Monoclinic VCdBr4 from first principles

The starting structure is a calculated one from the Alexandria database (agm005739019).

Method
Structure relaxed by r2SCAN+D3(BJ) in our DFT code. Also run on that structure: PBEsol+SOC (VASP). Relaxed separately: the hybrid HSE06+D3(BJ) (our DFT code) and rVV10 (our DFT code).

Computing times, on virtual CPUs of a shared AMD EPYC server
Method | k-points | One run
r2SCAN+D3(BJ) (our DFT code) | 10×6×10 | 99 s on 2 CPUs
rVV10 (our DFT code) | 10×6×10 | 2.2 min on 2 CPUs
PBEsol+SOC (VASP) | 10×6×10 | not given
r2SCAN+rVV10 (our DFT code) | 10×6×10 | 65 s on 2 CPUs
TASK (VASP) | 10×6×10 | not given
r2SCAN0 (our DFT code) | 6×4×6 | 80 s on 6 CPUs
HSE06+D3(BJ) (our DFT code) | 4×3×4 | 45 s on 2 CPUs
PBEsol+DMFT (w2dynamics) | 10×6×10 | not given
One run is the wall time to compute the 6-atom cell from scratch, at fixed geometry with those k-points, plus any analysis of its bands, orbitals and charges, which differs between methods. Semilocal runs correct the energies, forces and stresses of HSE06+D3(BJ) (our DFT code) for a coarse k-mesh, and a single run's time leaves them out. DMFT's k-points and times are for primitive cells, which can have fewer atoms, and one run covers its bands and all the iterations of its loop.

The formation energy's elemental references include the Br2 molecule. HSE06+D3(BJ) (our DFT code): In tests on layered crystals, this functional made a layer's own lattice about 1% too small, and put the layers about 3% too close. The HSE06+D3(BJ) k-mesh is coarse, which can put its gap about 0.05 eV off. Bulk VCdBr4 was computed with parallel spins. At its relaxed geometry under rVV10, the lower of two antiparallel starts ends within 15 meV per magnetic atom, so the true order is left open.

Structure
Monoclinic, C2/m (No. 12), with a = 14.135 Å, b = 3.884 Å, c = 6.786 Å, β = 118.5°
V 2d (0, 1/2, 1/2)
Br 4i (0.1197, 0, 0.772), 4i (0.6228, 0, 0.304)
Cd 2a (0, 0, 0)

V has 6 Br at 2.64 to 2.66 Å; Cd has 6 Br at 2.76 to 2.78 Å.

Stability
At 0 K, r2SCAN+D3(BJ) finds no imaginary vibration at the zone centre.

Properties
Property | r2SCAN+D3(BJ) | HSE06+D3(BJ) | rVV10 | PBEsol+SOC
Band gap (eV) | 1.67 | 2.90 | 0.43 | 0.62
Formation energy (eV/atom) | −1.336 | −1.408 | −1.109 | n/a
Spin moment per atom (μB) | 0.50 | 0.50 | 0.50 | 0.50
Volume per atom (Å³) | 27.30 | 26.25 | 27.65 | n/a
Bulk modulus (GPa) | n/a | 26 | 25 | n/a
Harmonic-mean electron mass (m_e) | 0.366 | 0.332 | 0.305 | n/a
Harmonic-mean hole mass (m_e) | 2.43 | 2.26 | 1.88 | n/a

In r2SCAN+D3(BJ) the valence edge is mainly V d. r2SCAN0 typically makes a semiconductor's gap 0.7 eV too wide. The hybrid r2SCAN0 in our DFT code disagrees on the band gap, giving 4.24 eV. Dynamical mean-field theory (PBEsol+DMFT in w2dynamics; U = 5.8 eV and J = 0.64 eV on V d; a static U of 3 eV on Br p) describes the paramagnet at 600 K. Such results depend on U and J, and a gap is typically 0.6 eV off. The paramagnet is an insulator, whose states are 87% V d just below the gap and 32% just above. It has a gap of about 2.4 eV and unscreened d moments of up to 3.0 μB.